Relaxed structures: SnGeO4

In SnGeO4, every Sn atom was replaced by Ti, Zr or Hf. Each began in the structure of SnGeO4, and the atoms and the lattice relaxed within its symmetry.

SnGeO4 (Pmmm), relaxed in PBE (VASP):
{"group": "Pmmm", "cell": {"a": 3.085, "b": 6.595, "c": 6.642}, "sites": [["Ge", "1f", 0.5, 0.5, 0], ["Ge", "1g", 0, 0.5, 0.5], ["O", "2m", 0, 0.3185, 0], ["O", "2n", 0, 0.2078, 0.5], ["O", "2s", 0.5, 0, 0.1958], ["O", "2t", 0.5, 0.5, 0.3089], ["Sn", "1a", 0, 0, 0], ["Sn", "1d", 0.5, 0, 0.5]]}

TiGeO4 (Pmmm), relaxed in PBE (VASP):
{"group": "Pmmm", "cell": {"a": 2.928, "b": 6.481, "c": 6.485}, "sites": [["Ge", "1d", 0.5, 0, 0.5], ["Ge", "1g", 0, 0.5, 0.5], ["O", "2o", 0.5, 0.1947, 0], ["O", "2p", 0.5, 0.3074, 0.5], ["O", "2q", 0, 0, 0.3103], ["O", "2r", 0, 0.5, 0.1989], ["Ti", "1a", 0, 0, 0], ["Ti", "1f", 0.5, 0.5, 0]]}

TiGeO4 (Pmmm), held on the lattice of SnGeO4, relaxed in PBE (VASP):
{"group": "Pmmm", "cell": {"a": 3.085, "b": 6.595, "c": 6.642}, "sites": [["Ge", "1f", 0.5, 0.5, 0], ["Ge", "1g", 0, 0.5, 0.5], ["O", "2m", 0, 0.3117, 0], ["O", "2n", 0, 0.1947, 0.5], ["O", "2s", 0.5, 0, 0.1913], ["O", "2t", 0.5, 0.5, 0.31], ["Ti", "1a", 0, 0, 0], ["Ti", "1d", 0.5, 0, 0.5]]}
